Relaxed structures: ScBi3S6

In ScBi3S6, a fraction x of the Bi atoms was replaced by Sb. Every composition used one cell of 20 atoms with 6 of these sites, and the atoms and the lattice relaxed.

ScBi3S6 (R-3), relaxed in r2SCAN (our DFT code):
{"group": "R-3", "cell": {"a": 11.842, "c": 13.088}, "sites": [["Bi", "18f", 0.0566, 0.2638, 0.1994], ["S", "18f", 0.0314, 0.1885, 0.882], ["S", "18f", 0.0324, 0.1992, 0.3961], ["Sc", "3a", 0, 0, 0], ["Sc", "3b", 0, 0, 0.5]]}

ScBi3S6 (R-3), relaxed in SOGGA (VASP):
{"group": "R-3", "cell": {"a": 11.498, "c": 13.281}, "sites": [["Bi", "18f", 0.0556, 0.2684, 0.1992], ["S", "18f", 0.0231, 0.199, 0.3975], ["S", "18f", 0.0339, 0.1906, 0.8841], ["Sc", "3a", 0, 0, 0], ["Sc", "3b", 0, 0, 0.5]]}

ScBi2SbS6 (P1), relaxed in PBEsol (our DFT code):
20
Lattice="5.8552 3.3541 4.3117 -5.8283 3.3571 4.2751 0.016 -6.7371 4.3131" pbc="T T T"
Sc 5.805 3.337 4.319
S -1.371 -1.68 5.032
S 2.183 -0.355 5.045
S -0.694 2.008 5.018
S 1.273 -5.141 5.875
S -5.191 1.42 5.864
Bi 3.079 -2.783 6.023
Bi -3.993 -1.276 6.044
S 3.885 3.695 6.003
Bi 0.965 4.059 6.075
Sc 0.049 -0.032 6.351
Bi -3.043 2.757 6.784
Sb -0.777 -4.068 6.904
Sb 4.001 1.303 6.914
S -1.299 5.104 7.08
S -3.773 -3.703 7.206
S 5.091 -1.456 7.184
S 0.849 -2.035 7.734
S -2.125 0.254 7.68
S 1.347 1.7 7.726

ScBi2SbS6 (P1), relaxed in LDA (CP2K):
20
Lattice="5.831 3.3435 4.2663 -5.8077 3.3445 4.2368 0.0125 -6.7159 4.2728" pbc="T T T"
Sc 5.783 3.328 4.275
S -1.362 -1.663 4.996
S 2.155 -0.353 5.001
S -0.681 1.987 4.978
S 1.267 -5.122 5.785
S -5.17 1.408 5.774
S 3.862 3.682 5.908
Bi 3.079 -2.779 5.97
Bi -3.984 -1.285 5.996
Bi 0.952 4.058 6.017
Sc 0.044 -0.033 6.293
Bi -3.048 2.749 6.711
Sb -0.785 -4.06 6.828
Sb 3.979 1.296 6.834
S -1.303 5.093 7.031
S 5.07 -1.445 7.135
S -3.755 -3.697 7.163
S -2.094 0.268 7.616
S 0.817 -2.013 7.669
S 1.344 1.659 7.658

Sc2Bi3Sb3S12 (R3), relaxed in PBEsol (our DFT code):
{"group": "R3", "cell": {"a": 11.693, "c": 12.789}, "sites": [["Bi", "9b", 0.125, 0.7203, 0.4692], ["S", "9b", 0.0313, 0.1923, 0.8894], ["S", "9b", 0.0397, 0.202, 0.3877], ["S", "9b", 0.1642, 0.6965, 0.2629], ["S", "9b", 0.1813, 0.7022, 0.795], ["Sb", "9b", 0.0636, 0.2623, 0.1993], ["Sc", "3a", 0, 0, 0.0001], ["Sc", "3a", 0, 0, 0.4895]]}

Sc2Bi3Sb3S12 (R3), relaxed in SOGGA (VASP):
{"group": "R3", "cell": {"a": 11.627, "c": 12.74}, "sites": [["Bi", "9b", 0.1244, 0.7208, 0.4697], ["S", "9b", 0.0321, 0.1935, 0.8899], ["S", "9b", 0.038, 0.2025, 0.3873], ["S", "9b", 0.164, 0.6964, 0.263], ["S", "9b", 0.1811, 0.7026, 0.7956], ["Sb", "9b", 0.0629, 0.2639, 0.198], ["Sc", "3a", 0, 0, 0.0009], ["Sc", "3a", 0, 0, 0.4887]]}

Sc2Bi3Sb3S12 (R3), relaxed in LDA (CP2K):
{"group": "R3", "cell": {"a": 11.642, "c": 12.673}, "sites": [["Bi", "9b", 0.1259, 0.7203, 0.4695], ["S", "9b", 0.032, 0.1931, 0.8911], ["S", "9b", 0.0391, 0.2007, 0.3884], ["S", "9b", 0.1673, 0.698, 0.2636], ["S", "9b", 0.1807, 0.7019, 0.7922], ["Sb", "9b", 0.0626, 0.2624, 0.1984], ["Sc", "3a", 0, 0, 0.0005], ["Sc", "3a", 0, 0, 0.4896]]}

Sc2BiSb5S12 (P1), relaxed in PBEsol (our DFT code):
20
Lattice="5.9112 3.4176 4.0786 -5.9437 3.41 4.1257 -0.0228 -6.8579 4.1233" pbc="T T T"
S 2.127 -0.458 4.822
S -0.692 2.054 4.827
S -1.453 -1.634 4.874
S 1.296 -5.297 5.624
S 3.865 3.752 5.612
S -5.252 1.438 5.708
Sb 0.784 4.215 5.741
Sb 3.209 -2.776 5.763
Bi -4.04 -1.353 5.893
Sc 0.01 0 6.127
Sb -0.818 -4.242 6.541
Sb -3.271 2.764 6.517
Sb 3.922 1.42 6.557
S -1.352 5.237 6.633
S -3.91 -3.855 6.792
S 5.113 -1.496 6.772
S 0.666 -2.081 7.433
S 1.415 1.653 7.425
S -2.13 0.426 7.458
Sc -0.045 6.773 8.2

Sc2BiSb5S12 (P1), relaxed in LDA (CP2K):
20
Lattice="5.8703 3.396 4.0578 -5.9001 3.3903 4.0995 -0.0199 -6.8085 4.093" pbc="T T T"
S -1.428 -1.616 4.845
S 2.102 -0.442 4.795
S -0.684 2.03 4.8
S 1.295 -5.244 5.548
S 3.83 3.727 5.55
S -5.215 1.433 5.645
Sb 3.179 -2.764 5.735
Sb 0.791 4.177 5.721
Bi -4.019 -1.342 5.858
Sc 0.011 0.003 6.089
Sb -0.821 -4.197 6.484
Sb 3.912 1.398 6.506
Sb -3.231 2.766 6.467
S -1.345 5.199 6.628
S -3.869 -3.829 6.775
S 5.077 -1.475 6.761
S 0.661 -2.05 7.384
S -2.097 0.432 7.409
S 1.393 1.634 7.381
Sc -0.043 6.735 8.155

ScSb3S6 (R-3), relaxed in PBEsol (our DFT code):
{"group": "R-3", "cell": {"a": 11.897, "c": 12.206}, "sites": [["S", "18f", 0.0356, 0.19, 0.876], ["S", "18f", 0.0447, 0.2015, 0.3945], ["Sb", "18f", 0.0649, 0.2573, 0.1966], ["Sc", "3a", 0, 0, 0], ["Sc", "3b", 0, 0, 0.5]]}

ScSb3S6 (R-3), relaxed in SOGGA (VASP):
{"group": "R-3", "cell": {"a": 11.829, "c": 12.113}, "sites": [["S", "18f", 0.0362, 0.1913, 0.876], ["S", "18f", 0.0441, 0.202, 0.3943], ["Sb", "18f", 0.0648, 0.2592, 0.1948], ["Sc", "3a", 0, 0, 0], ["Sc", "3b", 0, 0, 0.5]]}

ScSb3S6 (R-3), relaxed in LDA (CP2K):
{"group": "R-3", "cell": {"a": 11.801, "c": 12.135}, "sites": [["S", "18f", 0.0355, 0.1908, 0.8786], ["S", "18f", 0.0437, 0.2001, 0.3946], ["Sb", "18f", 0.0636, 0.258, 0.1957], ["Sc", "3a", 0, 0, 0], ["Sc", "3b", 0, 0, 0.5]]}
